Computed properties of KRbTl2O2 (Cm)

This crystal was built from KNaTl2O2 (Cm) by replacing Na by Rb.

The geometry is from r2SCAN (500 eV cutoff) under symmetry constraints. Values from the hybrid HSE06, PBEsol and the machine-learned potential MACE-MPA-0 follow a separate relaxation.

Computing times, on virtual CPUs of a shared AMD EPYC server
Method | k-points | One run
r2SCAN | 7×7×4 | 80 s on 1 CPU
PBEsol | 7×7×4 | 60 s on 1 CPU
r2SCAN+D3(BJ)-ATM | 7×7×4 | 38 s on 1 CPU
DD-RSH-CAM | 4×4×3 | 76 s on 1 CPU
HSE06 | 5×5×3 | 77 s on 1 CPU
MACE-MPA-0 | n/a | under 1 s on 1 CPU
One run is the wall time to compute the 6-atom cell from scratch, at fixed geometry with those k-points, plus any analysis of its bands, orbitals and charges, which differs between methods. One run of DD-RSH-CAM leaves out the run for its permittivity. Semilocal runs correct the energies, forces and stresses of HSE06 for a coarse k-mesh, and a single run's time leaves them out.

Spin-orbit coupling is left out of the properties listed below, though the crystal holds Tl. The HSE06 k-mesh is coarse, which can put its gap about 0.05 eV off.

The crystal is monoclinic, Cm (No. 8), with a = 13.363 Å, b = 3.657 Å, c = 6.337 Å, β = 106.7°. Its sites are O 2a (0.3818, 0, 0.126), 2a (0.8817, 0, 0.552); Rb 2a (0.2527, 0, 0.682); K 2a (0.9963, 0, 0.989); Tl 2a (0.4892, 0, 0.489), 2a (0.7728, 0, 0.191). K has 3 O at 2.68 to 2.75 Å; Rb has 3 O at 2.79 to 2.85 Å; Tl has 3 O at 2.33 to 2.44 Å.

Property | Method and value
Band gap (eV) | r2SCAN gives 1.55, HSE06 gives 1.90, PBEsol gives 1.14
Formation energy (eV/atom) | r2SCAN gives −1.087, HSE06 gives −0.898, PBEsol gives −0.971, MACE-MPA-0 gives −1.043
Volume per atom (Å³) | r2SCAN gives 24.72, HSE06 gives 25.19, PBEsol gives 24.13, MACE-MPA-0 gives 25.69
Mean static permittivity | r2SCAN gives 9.6, PBEsol gives 10.3
Bulk modulus (GPa) | HSE06 gives 21, PBEsol gives 23, MACE-MPA-0 gives 21
Harmonic-mean electron mass (m_e) | r2SCAN gives 0.417, HSE06 gives 0.409, PBEsol gives 0.386

In r2SCAN the gap is indirect; the valence edge is mainly O p and Tl s. The hybrid DD-RSH-CAM in a DFT program disagrees on the band gap, giving 2.51 eV.

At 0 K, r2SCAN finds no imaginary vibration at the zone centre.